Er4V4Al7 (I4/mmm)

The starting structure is that of Co4Zr4Si7 (I4/mmm), with Zr replaced by Er, Co replaced by V, and Si replaced by Al.

Method
VASP relaxed the atoms and the lattice in PBE, with PBE PAW potentials (Al, V_pv, Er_3), a 520 eV cutoff, Gaussian smearing of 0.1 eV and 5×5×5 k-points along the computed cell's own vectors. The spins are collinear and spin–orbit coupling is left out, so no moment has an orbital part. An atom's moment is the part within a sphere round it, so the atoms' moments needn't add up to the cell's. In a test, such moments on V to Ni lay typically 0.2 to 0.4 μB from measured ordered moments. In a test, a search of spin orders like the one below ended with antiparallel spins for three in four known antiferromagnets, and with parallel ones for seven in eight ferromagnets.

Computing times, on virtual CPUs of a shared server
Method | k-points | Work | Runs | Total CPU time
PBE (VASP) | 5×5×5 | 1 cell of 30 atoms, relaxed | 4 | 14 h
A total includes any relaxation, mostly from another method's geometry, and further runs for band edges, spin states, other properties or references, whose cells and meshes can differ.

The 4f electrons of Er are frozen in the core, as in Er³⁺, so no computed moment includes theirs. By Hund's rules the free ion has 9 μB, from spin and orbit together, and a crystal's field can lower that. The PBE formation energy is against the pure elements, each relaxed by the same method, and has no fitted corrections. In a test on known compounds, such values lay typically 0.05 eV per atom from measured enthalpies, and over 0.18 in one case of ten. It doesn't show whether the crystal is stable against other compounds.

Results
Property | Method and value
Net spin moment of the 30-atom cell, without the 4f electrons of Er | PBE gives 9.54 μB
Formation energy | PBE gives −0.173 eV/atom
Volume | PBE gives 19.61 Å³ per atom

In PBE the state given has parallel spins, and no gap or one of under 0.1 eV. Its spins started with sizes of 2.5 μB on V. The crystal was first relaxed from a start with parallel spins, and two other patterns of signs were then tried at that geometry. The first state is the one given. The nearest other had antiparallel spins that cancel, and lay 15 meV per atom of V above it. An order that wasn't tried may lie lower. The relaxation kept the symmetry of the atoms and their starting spins. Any distortions of under 0.02 Å were then averaged out.

Structure
The crystal is tetragonal (I4/mmm). Its 30-atom cell in POSCAR format:
Er4V4Al7
1.0
0 0 -5.588
7.2549 -7.2549 -2.794
-7.2549 -7.2549 2.794
Al V Er
14 8 8
Direct
0.9042 0.5958 0.4042
0.0958 0.4042 0.5958
0.5 0.5958 0.5958
0.5 0.4042 0.4042
0.2489 0 0
0.7511 0 0
0.7056 0 0.4112
0.2944 0 0.5888
0.7056 0.5888 0
0.2944 0.4112 0
0.679 0.321 0.679
0.321 0.679 0.321
0 0.321 0.321
0 0.679 0.679
0.0963 0.5 0.1926
0.4037 0.5 0.8074
0.0963 0.8074 0.5
0.4037 0.1926 0.5
0.5963 0.8074 0.5
0.9037 0.1926 0.5
0.5963 0.5 0.1926
0.9037 0.5 0.8074
0.856 0 0.7121
0.144 0 0.2879
0.856 0.2879 0
0.144 0.7121 0
0.7015 0.7985 0.2015
0.2985 0.2015 0.7985
0.5 0.7985 0.7985
0.5 0.2015 0.2015

Spin moments in μB, without the 4f electrons of Er, in the same order of atoms:
PBE: −0.01 −0.01 −0.01 −0.01 −0.01 −0.01 −0.03 −0.03 −0.03 −0.03 −0.02 −0.02 −0.02 −0.02 0.92 0.92 0.92 0.92 0.92 0.92 0.92 0.92 0.10 0.10 0.10 0.10 0.10 0.10 0.10 0.10